Sc6CuTeSe (P-62c)

Sc6CuTeSe was modelled from Sc6CuTe2 (P-62m) by replacing 50% of the Te by Se in an ordered pattern, then rearranging the Se and Te atoms into a pattern of space group P-62c.

Method
r2SCAN: meta-GGA DFT (our DFT code), gave the structure
HSE06: hybrid DFT (our DFT code), at the r2SCAN geometry
PBEsol: plane-wave DFT (our DFT code), relaxed for itself

Computing times, on virtual CPUs of a shared Intel Xeon server
Method | k-points | One run
r2SCAN (our DFT code) | 4×5×5 | 3.8 min on 1 CPU
r2SCAN (VASP) | 4×5×5 | not given
PBEsol (our DFT code) | 4×5×5 | 1.9 min on 1 CPU
r2SCAN+SOC (our DFT code) | 4×5×5 | 2.2 min on 6 CPUs
HSE06 (our DFT code) | 4×5×5 | 2.1 min on 12 CPUs
HISS+SOC (our DFT code) | 4×5×5 | 9.9 min on 16 CPUs
One run is the wall time to compute the 18-atom cell from scratch, at fixed geometry with those k-points, plus any analysis of its bands, orbitals and charges, which differs between methods.

HSE06 tends to make a metal's bands too wide and its moments too large, so a GGA is often nearer to measurement. The density of states is a broadened average over interpolated bands, and can be 20% or more from the value at the Fermi level itself. The k-mesh alone can make changes of about 3% in the density of states, so its trend here is hardly resolved.

Structure
The crystal is hexagonal (P-62c). Its primitive cell in POSCAR format:
Sc6CuTeSe
1.0
0 0 -7.4533
3.8197 -6.6158 0
-3.8197 -6.6158 0
Sc Cu Se Te
12 2 2 2
Direct
0 0.4046 0.6086
0.5 0.4046 0.6086
0 0.0066 0.4046
0.5 0.0066 0.4046
0 0.6086 0.0066
0.5 0.6086 0.0066
0.75 0.7625 0.2572
0.25 0.756 0.2507
0.75 0.0001 0.7625
0.25 0.0131 0.756
0.75 0.2572 0.0001
0.25 0.2507 0.0131
0 0.0066 0.0066
0.5 0.0066 0.0066
0.75 0.6733 0.6733
0.25 0.3399 0.3399
0.25 0.6733 0.6733
0.75 0.3399 0.3399

Properties
Formation energy (eV/atom): r2SCAN gives −0.761, PBEsol gives −0.721
Volume per atom (Å³): r2SCAN gives 20.93, PBEsol gives 20.18
Density of states within 0.4 eV of E_F (states/eV per atom): r2SCAN gives 1.00, HSE06 gives 0.70, PBEsol gives 1.11

It has no band gap in r2SCAN, and the states at the Fermi level are mainly Sc d. It has none in HSE06 or HISS+SOC either.

Stability
At 0 K, PBEsol finds no imaginary vibration at the zone centre. In r2SCAN another ordering, of space group P-6, lies 5 meV/atom lower.